Relaxed structures from a DFT study of In2O3 (Ia-3) with Lu on 6.25% of the In sites (1.9×10²¹ cm⁻³); periodic array of neutral dopants, site beside 6 O, at the undoped r2SCAN lattice

They can include metastable forms, forms that only their symmetry keeps from distorting, and reference structures, such as a clean host or a free molecule. Many lattices were held, and may come from another functional.

A doped cell (In15LuO24), relaxed in r2SCAN on the undoped crystal's lattice:
{"group": "C2", "cell": {"a": 14.364, "b": 10.157, "c": 10.157, "beta": 135.0}, "sites": [["In", "2a", 0, 0.4666, 0], ["In", "2b", 0, 0.0339, 0.5], ["In", "2b", 0, 0.5335, 0.5], ["In", "4c", 0.0337, 0.7493, 0.2845], ["In", "4c", 0.0341, 0.2505, 0.7841], ["In", "4c", 0.2494, 0.5004, 0.966], ["In", "4c", 0.2495, 0.2495, 0.7499], ["In", "4c", 0.2498, 0.4995, 0.4661], ["In", "4c", 0.2498, 0.7508, 0.7506], ["Lu", "2a", 0, 0.9656, 0], ["O", "4c", 0.1097, 0.3819, 0.7049], ["O", "4c", 0.1098, 0.882, 0.5143], ["O", "4c", 0.1098, 0.6184, 0.2052], ["O", "4c", 0.11, 0.1196, 0.0145], ["O", "4c", 0.1174, 0.6539, 0.7569], ["O", "4c", 0.1178, 0.1543, 0.4773], ["O", "4c", 0.1178, 0.3456, 0.2578], ["O", "4c", 0.1195, 0.8449, 0.9768], ["O", "4c", 0.1541, 0.3915, 0.0223], ["O", "4c", 0.1542, 0.8901, 0.2859], ["O", "4c", 0.1543, 0.1096, 0.7864], ["O", "4c", 0.1551, 0.6096, 0.5232]]}

A doped cell (In15LuO24), relaxed in r2SCAN on the undoped crystal's lattice:
{"group": "R-3", "cell": {"a": 14.364, "c": 8.796}, "sites": [["In", "9e", 0, 0.5, 0], ["In", "18f", 0.0109, 0.7718, 0.023], ["In", "18f", 0.0725, 0.1785, 0.6437], ["Lu", "3a", 0, 0, 0], ["O", "18f", 0.0004, 0.7276, 0.2647], ["O", "18f", 0.0101, 0.4829, 0.7552], ["O", "18f", 0.0639, 0.1641, 0.3915], ["O", "18f", 0.073, 0.9176, 0.8808]]}
